Relaxed structures: CsScCdF6

In CsScCdF6, every Cs atom was replaced by K, Rb or Tl. Each began in the structure of CsScCdF6, and the atoms and the lattice relaxed within its symmetry.

CsScCdF6 (P312), relaxed in mBEEF (VASP):
{"group": "P312", "cell": {"a": 5.882, "c": 6.275}, "sites": [["Cd", "1f", "2/3", "1/3", 0.5], ["Cs", "1c", "1/3", "2/3", 0], ["F", "6l", 0.3066, 0.042, 0.6831], ["Sc", "1b", 0, 0, 0.5]]}

CsScCdF6 (P312), relaxed in r2SCANh (our DFT code):
{"group": "P312", "cell": {"a": 5.808, "c": 6.272}, "sites": [["Cd", "1f", "2/3", "1/3", 0.5], ["Cs", "1c", "1/3", "2/3", 0], ["F", "6l", 0.307, 0.0434, 0.6816], ["Sc", "1b", 0, 0, 0.5]]}

CsScCdF6 (P312), relaxed in optB88-vdW (SIESTA):
{"group": "P312", "cell": {"a": 5.828, "c": 5.899}, "sites": [["Cd", "1f", "2/3", "1/3", 0.5], ["Cs", "1c", "1/3", "2/3", 0], ["F", "6l", 0.3064, 0.0457, 0.6976], ["Sc", "1b", 0, 0, 0.5]]}

KScCdF6 (P312), relaxed in PBEsol (our DFT code) (doubtful: two programs disagree under PBEsol):
{"group": "P312", "cell": {"a": 5.744, "c": 5.47}, "sites": [["Cd", "1f", "2/3", "1/3", 0.5], ["F", "6l", 0.3061, 0.0269, 0.704], ["K", "1c", "1/3", "2/3", 0], ["Sc", "1b", 0, 0, 0.5]]}

KScCdF6 (P312), relaxed in r2SCAN (our DFT code) (doubtful: two programs disagree under PBEsol):
{"group": "P312", "cell": {"a": 5.767, "c": 5.393}, "sites": [["Cd", "1f", "2/3", "1/3", 0.5], ["F", "6l", 0.3064, 0.0271, 0.706], ["K", "1c", "1/3", "2/3", 0], ["Sc", "1b", 0, 0, 0.5]]}

KScCdF6 (P312), relaxed in LDA (Quantum ESPRESSO):
{"group": "P312", "cell": {"a": 5.689, "c": 5.086}, "sites": [["Cd", "1f", "2/3", "1/3", 0.5], ["F", "6l", 0.3064, 0.026, 0.7152], ["K", "1c", "1/3", "2/3", 0], ["Sc", "1b", 0, 0, 0.5]]}

KScCdF6 (P312), relaxed in r2SCAN+SOC (our DFT code):
{"group": "P312", "cell": {"a": 5.767, "c": 5.393}, "sites": [["Cd", "1f", "2/3", "1/3", 0.5], ["F", "6l", 0.3064, 0.0271, 0.706], ["K", "1c", "1/3", "2/3", 0], ["Sc", "1b", 0, 0, 0.5]]}

KScCdF6 (P312), relaxed in mBEEF (VASP):
{"group": "P312", "cell": {"a": 5.847, "c": 5.32}, "sites": [["Cd", "1f", "2/3", "1/3", 0.5], ["F", "6l", 0.3062, 0.0269, 0.7091], ["K", "1c", "1/3", "2/3", 0], ["Sc", "1b", 0, 0, 0.5]]}

KScCdF6 (P312), relaxed in r2SCANh (our DFT code):
{"group": "P312", "cell": {"a": 5.76, "c": 5.387}, "sites": [["Cd", "1f", "2/3", "1/3", 0.5], ["F", "6l", 0.3065, 0.0271, 0.7052], ["K", "1c", "1/3", "2/3", 0], ["Sc", "1b", 0, 0, 0.5]]}

RbScCdF6 (P312), relaxed in PBEsol (our DFT code) (doubtful: two programs disagree under PBEsol):
{"group": "P312", "cell": {"a": 5.771, "c": 5.824}, "sites": [["Cd", "1f", "2/3", "1/3", 0.5], ["F", "6l", 0.3063, 0.0345, 0.694], ["Rb", "1c", "1/3", "2/3", 0], ["Sc", "1b", 0, 0, 0.5]]}

RbScCdF6 (P312), relaxed in r2SCAN (our DFT code) (doubtful: two programs disagree under PBEsol):
{"group": "P312", "cell": {"a": 5.788, "c": 5.813}, "sites": [["Cd", "1f", "2/3", "1/3", 0.5], ["F", "6l", 0.3067, 0.0347, 0.694], ["Rb", "1c", "1/3", "2/3", 0], ["Sc", "1b", 0, 0, 0.5]]}

RbScCdF6 (P312), relaxed in LDA (Quantum ESPRESSO):
{"group": "P312", "cell": {"a": 5.705, "c": 5.517}, "sites": [["Cd", "1f", "2/3", "1/3", 0.5], ["F", "6l", 0.3066, 0.0335, 0.7018], ["Rb", "1c", "1/3", "2/3", 0], ["Sc", "1b", 0, 0, 0.5]]}

RbScCdF6 (P312), relaxed in r2SCAN+SOC (our DFT code):
{"group": "P312", "cell": {"a": 5.788, "c": 5.811}, "sites": [["Cd", "1f", "2/3", "1/3", 0.5], ["F", "6l", 0.3067, 0.0347, 0.6941], ["Rb", "1c", "1/3", "2/3", 0], ["Sc", "1b", 0, 0, 0.5]]}

RbScCdF6 (P312), relaxed in mBEEF (VASP):
{"group": "P312", "cell": {"a": 5.867, "c": 5.738}, "sites": [["Cd", "1f", "2/3", "1/3", 0.5], ["F", "6l", 0.3064, 0.0345, 0.697], ["Rb", "1c", "1/3", "2/3", 0], ["Sc", "1b", 0, 0, 0.5]]}

RbScCdF6 (P312), relaxed in r2SCANh (our DFT code):
{"group": "P312", "cell": {"a": 5.781, "c": 5.803}, "sites": [["Cd", "1f", "2/3", "1/3", 0.5], ["F", "6l", 0.3068, 0.0346, 0.6934], ["Rb", "1c", "1/3", "2/3", 0], ["Sc", "1b", 0, 0, 0.5]]}

TlScCdF6 (P312), relaxed in PBEsol (our DFT code) (doubtful: two programs disagree under PBEsol):
{"group": "P312", "cell": {"a": 5.784, "c": 5.685}, "sites": [["Cd", "1f", "2/3", "1/3", 0.5], ["F", "6l", 0.3064, 0.0335, 0.6974], ["Sc", "1b", 0, 0, 0.5], ["Tl", "1c", "1/3", "2/3", 0]]}

TlScCdF6 (P312), relaxed in r2SCAN (our DFT code) (doubtful: two programs disagree under PBEsol):
{"group": "P312", "cell": {"a": 5.806, "c": 5.67}, "sites": [["Cd", "1f", "2/3", "1/3", 0.5], ["F", "6l", 0.3067, 0.0348, 0.6977], ["Sc", "1b", 0, 0, 0.5], ["Tl", "1c", "1/3", "2/3", 0]]}

TlScCdF6 (P312), relaxed in LDA (Quantum ESPRESSO) (doubtful: it relaxed to a cell whose proportions differ from the given one's by over 8%):
{"group": "P312", "cell": {"a": 5.732, "c": 5.335}, "sites": [["Cd", "1f", "2/3", "1/3", 0.5], ["F", "6l", 0.3067, 0.0344, 0.7074], ["Sc", "1b", 0, 0, 0.5], ["Tl", "1c", "1/3", "2/3", 0]]}

TlScCdF6 (P312), relaxed in r2SCAN+SOC (our DFT code):
{"group": "P312", "cell": {"a": 5.807, "c": 5.655}, "sites": [["Cd", "1f", "2/3", "1/3", 0.5], ["F", "6l", 0.3067, 0.0347, 0.6982], ["Sc", "1b", 0, 0, 0.5], ["Tl", "1c", "1/3", "2/3", 0]]}

TlScCdF6 (P312), relaxed in mBEEF (VASP):
{"group": "P312", "cell": {"a": 5.88, "c": 5.704}, "sites": [["Cd", "1f", "2/3", "1/3", 0.5], ["F", "6l", 0.3064, 0.034, 0.6972], ["Sc", "1b", 0, 0, 0.5], ["Tl", "1c", "1/3", "2/3", 0]]}

TlScCdF6 (P312), relaxed in r2SCANh (our DFT code):
{"group": "P312", "cell": {"a": 5.797, "c": 5.696}, "sites": [["Cd", "1f", "2/3", "1/3", 0.5], ["F", "6l", 0.3068, 0.0347, 0.696], ["Sc", "1b", 0, 0, 0.5], ["Tl", "1c", "1/3", "2/3", 0]]}

TlScCdF6 (P312), held on the lattice of CsScCdF6, relaxed in HSE06 (our DFT code) (doubtful: two programs disagree under PBEsol):
{"group": "P312", "cell": {"a": 5.848, "c": 6.336}, "sites": [["Cd", "1f", "2/3", "1/3", 0.5], ["F", "6l", 0.3055, 0.036, 0.6784], ["Sc", "1b", 0, 0, 0.5], ["Tl", "1c", "1/3", "2/3", 0]]}

TlScCdF6 (P312), held on the lattice of CsScCdF6, relaxed in PBEsol (our DFT code) (doubtful: two programs disagree under PBEsol):
{"group": "P312", "cell": {"a": 5.802, "c": 6.228}, "sites": [["Cd", "1f", "2/3", "1/3", 0.5], ["F", "6l", 0.3058, 0.0334, 0.6821], ["Sc", "1b", 0, 0, 0.5], ["Tl", "1c", "1/3", "2/3", 0]]}

TlScCdF6 (P312), held on the lattice of CsScCdF6, relaxed in r2SCAN (our DFT code) (doubtful: two programs disagree under PBEsol):
{"group": "P312", "cell": {"a": 5.815, "c": 6.281}, "sites": [["Cd", "1f", "2/3", "1/3", 0.5], ["F", "6l", 0.3061, 0.0332, 0.6805], ["Sc", "1b", 0, 0, 0.5], ["Tl", "1c", "1/3", "2/3", 0]]}

TlScCdF6 (P312), held on the lattice of CsScCdF6, relaxed in LDA (Quantum ESPRESSO):
{"group": "P312", "cell": {"a": 5.727, "c": 5.951}, "sites": [["Cd", "1f", "2/3", "1/3", 0.5], ["F", "6l", 0.3059, 0.0295, 0.6874], ["Sc", "1b", 0, 0, 0.5], ["Tl", "1c", "1/3", "2/3", 0]]}

TlScCdF6 (P312), held on the lattice of CsScCdF6, relaxed in r2SCAN+SOC (our DFT code):
{"group": "P312", "cell": {"a": 5.815, "c": 6.28}, "sites": [["Cd", "1f", "2/3", "1/3", 0.5], ["F", "6l", 0.3061, 0.033, 0.6805], ["Sc", "1b", 0, 0, 0.5], ["Tl", "1c", "1/3", "2/3", 0]]}

TlScCdF6 (P312), held on the lattice of CsScCdF6, relaxed in mBEEF (VASP):
{"group": "P312", "cell": {"a": 5.882, "c": 6.276}, "sites": [["Cd", "1f", "2/3", "1/3", 0.5], ["F", "6l", 0.3057, 0.0327, 0.6816], ["Sc", "1b", 0, 0, 0.5], ["Tl", "1c", "1/3", "2/3", 0]]}

TlScCdF6 (P312), held on the lattice of CsScCdF6, relaxed in r2SCANh (our DFT code):
{"group": "P312", "cell": {"a": 5.808, "c": 6.273}, "sites": [["Cd", "1f", "2/3", "1/3", 0.5], ["F", "6l", 0.3062, 0.0336, 0.68], ["Sc", "1b", 0, 0, 0.5], ["Tl", "1c", "1/3", "2/3", 0]]}
